Relaxed structures: Ru2PtGa3

In Ru2PtGa3, every Ru atom was replaced by Fe, Co or Ir. Each began in the structure of Ru2PtGa3, and the atoms and the lattice relaxed within its symmetry.

Ru2PtGa3 (P4/mmm), relaxed in PBEsol (GPAW):
{"group": "P4/mmm", "cell": {"a": 3.041, "c": 8.952}, "sites": [["Ga", "1d", 0.5, 0.5, 0.5], ["Ga", "2h", 0.5, 0.5, 0.1798], ["Pt", "1a", 0, 0, 0], ["Ru", "2g", 0, 0, 0.3331]]}

Ru2PtGa3 (P4/mmm), relaxed in MS-PBEl (VASP):
{"group": "P4/mmm", "cell": {"a": 3.053, "c": 8.9}, "sites": [["Ga", "1d", 0.5, 0.5, 0.5], ["Ga", "2h", 0.5, 0.5, 0.1819], ["Pt", "1a", 0, 0, 0], ["Ru", "2g", 0, 0, 0.3333]]}

Ru2PtGa3 (P4/mmm), relaxed in LDA (SIESTA):
{"group": "P4/mmm", "cell": {"a": 3.022, "c": 8.891}, "sites": [["Ga", "1d", 0.5, 0.5, 0.5], ["Ga", "2h", 0.5, 0.5, 0.18], ["Pt", "1a", 0, 0, 0], ["Ru", "2g", 0, 0, 0.3331]]}

Fe2PtGa3 (P4/mmm), spin-polarized, relaxed in r2SCAN (VASP) (doubtful):
{"group": "P4/mmm", "cell": {"a": 3.115, "c": 8.331}, "sites": [["Fe", "2g", 0, 0, 0.3491], ["Ga", "1d", 0.5, 0.5, 0.5], ["Ga", "2h", 0.5, 0.5, 0.1829], ["Pt", "1a", 0, 0, 0]]}

Ir2PtGa3 (P4/mmm), unstable to distortion according to a learned potential, relaxed in r2SCAN (VASP):
{"group": "P4/mmm", "cell": {"a": 3.119, "c": 8.768}, "sites": [["Ga", "1d", 0.5, 0.5, 0.5], ["Ga", "2h", 0.5, 0.5, 0.1686], ["Ir", "2g", 0, 0, 0.3324], ["Pt", "1a", 0, 0, 0]]}

Ir2PtGa3 (P4/mmm), unstable to distortion according to a learned potential, relaxed in LDA (SIESTA):
{"group": "P4/mmm", "cell": {"a": 3.101, "c": 8.705}, "sites": [["Ga", "1d", 0.5, 0.5, 0.5], ["Ga", "2h", 0.5, 0.5, 0.1684], ["Ir", "2g", 0, 0, 0.3325], ["Pt", "1a", 0, 0, 0]]}

Co2PtGa3 (P4/mmm), held on the lattice of Ru2PtGa3, spin-polarized, relaxed in PBEsol (GPAW):
{"group": "P4/mmm", "cell": {"a": 3.041, "c": 8.952}, "sites": [["Co", "2g", 0, 0, 0.3385], ["Ga", "1d", 0.5, 0.5, 0.5], ["Ga", "2h", 0.5, 0.5, 0.1871], ["Pt", "1a", 0, 0, 0]]}

Co2PtGa3 (P4/mmm), held on the lattice of Ru2PtGa3, spin-polarized, relaxed in r2SCAN (VASP) (doubtful):
{"group": "P4/mmm", "cell": {"a": 3.049, "c": 8.954}, "sites": [["Co", "2g", 0, 0, 0.3379], ["Ga", "1d", 0.5, 0.5, 0.5], ["Ga", "2h", 0.5, 0.5, 0.1888], ["Pt", "1a", 0, 0, 0]]}
